Crystal record: Fe8Ni4As5 (I4/m)

The starting structure is that of Ni12P5 (I4/m), with the Ni on one of its sites replaced by Fe, and P replaced by As.

Method
VASP relaxed the atoms and the lattice in PBE, with PBE PAW potentials (Fe_pv, Ni_pv, As), a 520 eV cutoff, Gaussian smearing of 0.1 eV and 6×6×6 k-points along the computed cell's own vectors. The spins are collinear and spin–orbit coupling is left out, so no moment has an orbital part. An atom's moment is the part within a sphere round it, so the atoms' moments needn't add up to the cell's. In a test, such moments on V to Ni lay typically 0.2 to 0.4 μB from measured ordered moments. In a test, a search of spin orders like the one below ended with antiparallel spins for three in four known antiferromagnets, and with parallel ones for seven in eight ferromagnets.

Computing times, on virtual CPUs of a shared server
Method | k-points | Work | Runs | Total CPU time
PBE (VASP) | 6×6×6 | 1 cell of 17 atoms, relaxed | 5 | 6.2 h
A total includes any relaxation, mostly from another method's geometry, and further runs for band edges, spin states, other properties or references, whose cells and meshes can differ.

The PBE formation energy is against the pure elements, each relaxed by the same method, and has no fitted corrections. In a test on known compounds, such values lay typically 0.05 eV per atom from measured enthalpies, and over 0.18 in one case of ten. It doesn't show whether the crystal is stable against other compounds.

Structure
The crystal is tetragonal, I4/m (No. 87), with a = 9.009 Å, c = 5.228 Å. These and the sites are of the conventional cell, and the computed one has 17 atoms.

Element | Site | Position | Spin moment in PBE (μB)
Fe | 16i | 0.1210, 0.1848, 0.2447 | 1.87
Ni | 8h | 0.3463, 0.0702, 0 | 0.17
As | 2a | 0, 0, 0 | −0.11
As | 8h | 0.1867, 0.4187, 0 | −0.06

Results
Property | Method and value
Net spin moment of the 17-atom cell | PBE gives 15.03 μB
Formation energy | PBE gives −0.072 eV/atom
Volume | PBE gives 12.48 Å³ per atom

In PBE the state given has parallel spins, and no gap or one of under 0.1 eV. Its spins started with sizes of 3 μB on Fe and 1.5 μB on Ni. The crystal was first relaxed from a start with parallel spins, and two other patterns of signs were then tried at that geometry. The first state is the one given. The nearest other had antiparallel spins that don't cancel, with a net moment of 12.53 μB for this cell, and lay 22 meV per atom of Fe above it. An order that wasn't tried may lie lower. The relaxation kept the symmetry of the atoms and their starting spins. Any distortions of under 0.02 Å were then averaged out.